Relaxed structures: Y2ScIn3N6

The amount of C in Y2ScIn3N6 was varied, by putting it in place of one N atom (site 3 of 3) in cells of 36 and 12 atoms. In each cell the atoms and the lattice relaxed.

C substituting for N (site 3 of 3) in Y2ScIn3N6 (C2), 5.56% C, spin-polarized, relaxed in PBEsol (VASP):
36
Lattice="-5.0004 2.3748 -4.9512 -4.984 2.3747 4.9345 -0.0003 9.4984 -0.0001" pbc="T T T"
In -4.983 7.121 -3.267
In -5.011 11.876 -3.301
N -5.028 4.781 -3.248
N -4.968 9.464 -3.248
N -3.334 2.293 -1.687
In -3.343 4.748 -1.683
N -6.661 7.058 -1.682
N -3.311 7.205 -1.667
In -6.661 9.494 -1.676
Sc -3.366 9.499 -1.685
N -6.657 11.967 -1.65
Sc -6.668 4.74 -1.641
N -5.006 4.747 -0.056
N -8.248 4.758 -0.057
N -8.361 9.492 -0.068
N -4.985 9.502 -0.066
Y -1.668 2.42 0.003
N -1.644 4.752 -0.041
Y -8.321 7.118 0.007
Y -4.995 7.125 -0.009
Y -1.658 7.082 0.007
C -1.654 9.494 -0.004
Y -8.32 11.877 -0.02
Y -5.002 11.87 0.017
In -6.648 9.498 1.634
In -3.308 9.505 1.647
N -3.312 2.401 1.716
In -6.658 4.747 1.651
In -3.344 4.744 1.67
N -6.624 7.132 1.695
N -3.355 7.095 1.691
N -6.698 11.865 1.671
N -4.978 9.395 3.243
N -4.998 4.853 3.27
Sc -4.938 7.122 3.256
In -5.015 11.87 3.277

C substituting for N (site 3 of 3) in Y2ScIn3N6 (C2), 5.56% C, spin-polarized, relaxed in r2SCAN (VASP) (doubtful):
36
Lattice="-5.0173 2.3941 -4.9709 -5.0074 2.3965 4.9621 -0.0007 9.5798 0.0023" pbc="T T T"
In -5.022 2.4 -3.308
N -5.041 4.823 -3.253
In -5.005 7.179 -3.285
N -4.986 9.546 -3.249
N -3.353 2.328 -1.704
Sc -6.69 4.789 -1.652
In -3.353 4.79 -1.684
N -6.686 7.122 -1.693
N -3.33 7.256 -1.683
In -6.689 9.576 -1.675
Sc -3.371 9.574 -1.689
N -6.685 12.06 -1.665
Y -1.677 2.44 0.003
N -8.28 4.799 -0.044
N -5.023 4.788 -0.041
N -1.654 4.791 -0.036
Y -1.667 7.138 0.009
Y -8.355 7.183 0.011
Y -5.015 7.186 -0.004
N -8.383 9.576 -0.047
N -5.015 9.583 -0.05
C -1.654 9.573 0.004
Y -8.355 11.98 -0.018
Y -5.021 11.972 0.017
N -3.333 2.42 1.733
In -6.685 4.79 1.665
In -3.354 4.787 1.676
N -6.655 7.192 1.713
N -3.365 7.158 1.713
In -6.68 9.58 1.653
In -3.327 9.584 1.657
N -6.723 11.971 1.7
N -5.018 4.883 3.278
Sc -4.982 7.183 3.279
N -4.996 9.484 3.254
In -5.026 11.976 3.301

C substituting for N (site 3 of 3) in Y2ScIn3N6 (C2), 16.7% C, spin-polarized, relaxed in PBEsol (VASP):
12
Lattice="-1.6814 -2.3987 -4.9615 1.6394 2.4044 -4.9501 3.3248 -4.8058 0.017" pbc="T T T"
In 3.265 -4.805 -8.228
N 1.638 -0.09 -6.658
N 1.644 -4.671 -6.576
Sc 1.633 -2.411 -6.641
Y -0.027 -4.746 -4.963
N 0.022 -2.394 -5.009
C 3.323 -2.404 -4.938
Y -0.027 -0.054 -4.935
N 1.607 -4.798 -3.258
In 1.672 -2.403 -3.282
N 1.663 -0.014 -3.221
In 3.286 -4.815 -1.655

C substituting for N (site 3 of 3) in Y2ScIn3N6 (C2), 16.7% C, spin-polarized, relaxed in r2SCAN (VASP):
12
Lattice="-1.7008 -2.3851 -5.006 1.6463 2.4124 -5.0009 3.3638 -4.8091 0.0317" pbc="T T T"
In 3.297 -4.794 -8.279
Sc 1.629 -2.399 -6.724
N 1.646 -0.063 -6.715
N 1.666 -4.667 -6.623
Y -0.027 -4.71 -5.013
N 0.02 -2.383 -5.045
C 3.362 -2.395 -4.963
Y -0.033 -0.063 -4.979
N 1.625 -4.799 -3.282
In 1.681 -2.398 -3.307
N 1.673 -0.008 -3.248
In 3.325 -4.814 -1.66
